Relaxed structures: SnSbTe3

Sheets with different numbers of (001) layers were taken from layered SnSbTe3, stacked as in the bulk. Indices refer to the conventional cell of the ordered crystal (P21/m). Each sheet stands free in vacuum, and its atoms and in-plane lattice relaxed.

SnSbTe3 (P21/m), relaxed in rVV10:
{"group": "P2_1/m", "cell": {"a": 7.466, "b": 4.385, "c": 10.399, "beta": 91.55}, "sites": [["Sb", "2e", 0.4041, 0.75, 0.8042], ["Sn", "2e", 0.0909, 0.75, 0.1947], ["Te", "2e", 0.0675, 0.75, 0.637], ["Te", "2e", 0.2509, 0.25, 0.001], ["Te", "2e", 0.4376, 0.75, 0.3607]]}

A sheet of SnSbTe3 (P21/m), 1 layer, relaxed in r2SCAN+rVV10:
10
Lattice="7.2976 0 0 0 4.197 0 0 0 20.533" pbc="T T F"
Te 4.28 1.049 6.536
Te 0.595 3.148 6.566
Sb 3.036 3.148 8.217
Sn 6.702 1.049 8.292
Te 1.842 1.049 10.27
Te 5.455 3.148 10.263
Sn 0.596 3.148 12.241
Sb 4.261 1.049 12.316
Te 6.703 1.049 13.967
Te 3.018 3.148 13.997

A sheet of SnSbTe3 (P21/m), 1 layer, relaxed in rVV10:
10
Lattice="7.4468 -0.0001 0 -0.0001 4.2812 0 0 0 20.533" pbc="T T F"
Te 4.354 1.07 6.44
Te 0.61 3.211 6.473
Sn 6.832 1.07 8.232
Sb 3.095 3.211 8.153
Te 1.894 1.07 10.264
Te 5.553 3.211 10.269
Sn 0.615 3.211 12.301
Sb 4.351 1.07 12.38
Te 6.837 1.07 14.06
Te 3.093 3.211 14.093

A sheet of SnSbTe3 (P21/m), 2 layers, relaxed in r2SCAN+rVV10:
20
Lattice="7.3043 0 0 0 4.2245 0 0 0 30.9332" pbc="T T F"
Te 4.158 1.056 6.506
Te 0.467 3.168 6.528
Sb 2.91 3.168 8.17
Sn 6.587 1.056 8.25
Te 1.723 1.056 10.216
Te 5.347 3.168 10.211
Sb 4.154 1.056 12.237
Sn 0.483 3.168 12.177
Te 6.589 1.056 13.902
Te 2.919 3.168 13.927
Te 4.107 1.056 17.006
Te 0.437 3.168 17.031
Sb 2.872 3.168 18.696
Sn 6.544 1.056 18.756
Te 1.679 1.056 20.722
Te 5.303 3.168 20.717
Sn 0.439 3.168 22.683
Sb 4.116 1.056 22.763
Te 6.559 1.056 24.406
Te 2.868 3.168 24.427

A sheet of SnSbTe3 (P21/m), 2 layers, relaxed in rVV10:
20
Lattice="7.4654 -0.0001 0 0 4.3281 0 0 0 30.9332" pbc="T T F"
Te 4.246 1.082 6.435
Te 0.506 3.246 6.445
Sb 2.984 3.246 8.119
Sn 6.747 1.082 8.191
Te 1.789 1.082 10.233
Te 5.479 3.246 10.238
Sn 0.518 3.246 12.247
Sb 4.269 1.082 12.274
Te 6.744 1.082 14.005
Te 3.027 3.246 14.014
Te 4.154 1.082 16.919
Te 0.437 3.246 16.928
Sn 6.664 1.082 18.686
Sb 2.913 3.246 18.659
Te 1.702 1.082 20.696
Te 5.393 3.246 20.7
Sn 0.434 3.246 22.742
Sb 4.197 1.082 22.814
Te 6.676 1.082 24.489
Te 2.935 3.246 24.499
